Relaxed structures: In2AlSb3

The Al and In atoms of In2AlSb3 were arranged in different patterns on the sites that they share. All patterns used one cell of 12 atoms with 6 of these sites, and the atoms and the lattice relaxed.

In2AlSb3 (Cm), Cm order with 44% unlike pairs, relaxed in PBEsol (VASP):
{"group": "Cm", "cell": {"a": 15.003, "b": 4.531, "c": 12.784, "beta": 115.22}, "sites": [["Al", "2a", 0.3339, 0, 0.1714], ["Al", "2a", 0.4981, 0.5, 0.4958], ["In", "2a", 0.0004, 0, 0.0038], ["In", "2a", 0.1666, 0.5, 0.8332], ["In", "2a", 0.1668, 0.5, 0.3333], ["In", "2a", 0.3345, 0, 0.6627], ["Sb", "2a", 0.0007, 0.5, 0.6137], ["Sb", "2a", 0.1603, 0, 0.4585], ["Sb", "2a", 0.1728, 0, 0.9681], ["Sb", "2a", 0.3356, 0.5, 0.7908], ["Sb", "2a", 0.3373, 0.5, 0.2905], ["Sb", "2a", 0.493, 0, 0.1282]]}

In2AlSb3 (Cm), Cm order with 44% unlike pairs, relaxed in rev-vdW-DF2 (CP2K):
{"group": "Cm", "cell": {"a": 15.244, "b": 4.599, "c": 12.992, "beta": 115.26}, "sites": [["Al", "2a", 0.334, 0, 0.1717], ["Al", "2a", 0.4978, 0.5, 0.4948], ["In", "2a", 0.0007, 0, 0.0046], ["In", "2a", 0.1665, 0.5, 0.8329], ["In", "2a", 0.1667, 0.5, 0.3335], ["In", "2a", 0.3348, 0, 0.6625], ["Sb", "2a", 0.0004, 0.5, 0.6121], ["Sb", "2a", 0.1598, 0, 0.4588], ["Sb", "2a", 0.1734, 0, 0.9691], ["Sb", "2a", 0.3361, 0.5, 0.7911], ["Sb", "2a", 0.3374, 0.5, 0.2903], ["Sb", "2a", 0.4923, 0, 0.1287]]}

In2AlSb3 (Cm), relaxed in PBEsol (VASP):
{"group": "Cm", "cell": {"a": 14.994, "b": 4.53, "c": 6.391, "beta": 115.22}, "sites": [["Al", "2a", 0.4981, 0.5, 0.004], ["In", "2a", 0.163, 0.5, 0.6697], ["In", "2a", 0.3333, 0, 0.34], ["Sb", "2a", 0.1588, 0, 0.4053], ["Sb", "2a", 0.3374, 0.5, 0.084], ["Sb", "2a", 0.4981, 0, 0.7746]]}

In2AlSb3 (Cm), relaxed in rev-vdW-DF2 (CP2K):
{"group": "Cm", "cell": {"a": 15.229, "b": 4.595, "c": 6.497, "beta": 115.24}, "sites": [["Al", "2a", 0.0019, 0, 0.9955], ["In", "2a", 0.1665, 0.5, 0.6599], ["In", "2a", 0.3373, 0, 0.3303], ["Sb", "2a", 0.002, 0.5, 0.2235], ["Sb", "2a", 0.1619, 0, 0.9167], ["Sb", "2a", 0.3419, 0.5, 0.5966]]}

In2AlSb3 (Cm), Cm order with 39% unlike pairs, relaxed in PBEsol (VASP):
{"group": "Cm", "cell": {"a": 14.992, "b": 4.531, "c": 12.787, "beta": 115.21}, "sites": [["Al", "2a", 0.3311, 0, 0.6591], ["Al", "2a", 0.4968, 0.5, 0.4998], ["In", "2a", 0.1639, 0.5, 0.8207], ["In", "2a", 0.1656, 0.5, 0.3376], ["In", "2a", 0.3333, 0, 0.1668], ["In", "2a", 0.4974, 0.5, 0.991], ["Sb", "2a", 0.0007, 0.5, 0.1218], ["Sb", "2a", 0.162, 0, 0.4665], ["Sb", "2a", 0.1678, 0, 0.952], ["Sb", "2a", 0.3322, 0.5, 0.7745], ["Sb", "2a", 0.3369, 0.5, 0.2983], ["Sb", "2a", 0.4896, 0, 0.6117]]}

In2AlSb3 (Cm), Cm order with 39% unlike pairs, relaxed in rev-vdW-DF2 (CP2K):
{"group": "Cm", "cell": {"a": 15.219, "b": 4.596, "c": 13.005, "beta": 115.21}, "sites": [["Al", "2a", 0.0036, 0, 0.5], ["Al", "2a", 0.1692, 0.5, 0.3416], ["In", "2a", 0.0024, 0, 0.0095], ["In", "2a", 0.1663, 0.5, 0.8327], ["In", "2a", 0.3346, 0, 0.6616], ["In", "2a", 0.336, 0, 0.1803], ["Sb", "2a", 0.0114, 0.5, 0.3891], ["Sb", "2a", 0.1626, 0, 0.7004], ["Sb", "2a", 0.1675, 0, 0.2267], ["Sb", "2a", 0.3316, 0.5, 0.0482], ["Sb", "2a", 0.3385, 0.5, 0.5322], ["Sb", "2a", 0.499, 0, 0.8781]]}
